Orthorhombic Ru3Pd3Al5In from first principles

Ru3Pd3Al5In was derived from RuPdGa2 (P4/mmm) by replacing 83.3% of the Ga by Al in an ordered pattern, then replacing Ga by In.

Structure relaxed by r2SCAN in the program VASP. Relaxed separately: PBEsol (GPAW) and the machine-learned potential PET-OMAD-S.

Computing times, on virtual CPUs of a shared Intel Xeon server
Method | k-points | One run
r2SCAN (VASP) | 8×6×8 | not given
PBEsol (GPAW) | 8×6×8 | 3.4 min on 8 CPUs
LAK (VASP) | 8×6×8 | not given
MS-PBEl (VASP) | 8×6×8 | not given
PET-OMAD-S | n/a | under 1 s on 1 CPU
One run is the wall time to compute the 12-atom cell from scratch, at fixed geometry with those k-points, plus any analysis of its bands, orbitals and charges, which differs between methods.

The density of states is a broadened average over interpolated bands, and can be 20% or more from the value at the Fermi level itself.

The crystal is orthorhombic, Cmm2 (No. 35), with a = 4.350 Å, b = 13.065 Å, c = 6.021 Å. Its sites are Al 4e (0, 0.3339, 0.234), 2a (0, 0, 0.231), 4e (0, 0.3317, 0.774); In 2a (0, 0, 0.748); Ru 4e (0, 0.1689, 0.007), 2b (0, 1/2, 0.008); Pd 4e (0, 0.1745, 0.498), 2b (0, 1/2, 0.487).

At 0 K, PET-OMAD-S finds no imaginary vibration in a supercell of 24 atoms.

Property | Method and value
Formation energy (eV/atom) | r2SCAN gives −0.778, PBEsol gives −0.714, PET-OMAD-S gives −0.727
Volume per atom (Å³) | r2SCAN gives 14.26, PBEsol gives 14.14, PET-OMAD-S gives 14.07
Bulk modulus (GPa) | PET-OMAD-S gives 174
Density of states within 0.4 eV of E_F (states/eV per atom) | r2SCAN gives 0.22, PBEsol gives 0.26

It has no band gap in r2SCAN, and the states at the Fermi level are mainly Ru d and Pd d.